Relaxed structures: Na2PdC2

In Na2PdC2, one Pd atom in 6 was replaced by Co, Ag or Au. All runs used one cell of 30 atoms, in which the atoms and the lattice relaxed.

Co substituting for Pd in Na2PdC2 (P-3m1), 1 in 6, spin-polarized, relaxed in PBEsol (VASP):
{"group": "P-31m", "cell": {"a": 7.722, "c": 10.343}, "sites": [["C", "2e", 0, 0, 0.1813], ["C", "2e", 0, 0, 0.3057], ["C", "4h", "1/3", "2/3", 0.1888], ["C", "4h", "1/3", "2/3", 0.3112], ["Co", "1a", 0, 0, 0], ["Na", "6k", 0, 0.3349, 0.361], ["Na", "6k", 0, 0.3359, 0.858], ["Pd", "1b", 0, 0, 0.5], ["Pd", "2c", "1/3", "2/3", 0], ["Pd", "2d", "1/3", "2/3", 0.5]]}

Ag substituting for Pd in Na2PdC2 (P-3m1), 1 in 6, spin-polarized, relaxed in PBEsol (VASP):
{"group": "P-31m", "cell": {"a": 7.721, "c": 10.447}, "sites": [["Ag", "1a", 0, 0, 0], ["C", "2e", 0, 0, 0.1911], ["C", "2e", 0, 0, 0.3123], ["C", "4h", "1/3", "2/3", 0.1891], ["C", "4h", "1/3", "2/3", 0.3109], ["Na", "6k", 0, 0.3349, 0.3661], ["Na", "6k", 0, 0.344, 0.8503], ["Pd", "1b", 0, 0, 0.5], ["Pd", "2c", "1/3", "2/3", 0], ["Pd", "2d", "1/3", "2/3", 0.5]]}

Au substituting for Pd in Na2PdC2 (P-3m1), 1 in 6, relaxed in PBEsol (VASP):
{"group": "P-31m", "cell": {"a": 7.731, "c": 10.423}, "sites": [["Au", "1a", 0, 0, 0], ["C", "2e", 0, 0, 0.1895], ["C", "2e", 0, 0, 0.3112], ["C", "4h", "1/3", "2/3", 0.189], ["C", "4h", "1/3", "2/3", 0.311], ["Na", "6k", 0, 0.3348, 0.3658], ["Na", "6k", 0, 0.3436, 0.8532], ["Pd", "1b", 0, 0, 0.5], ["Pd", "2c", "1/3", "2/3", 0], ["Pd", "2d", "1/3", "2/3", 0.5]]}
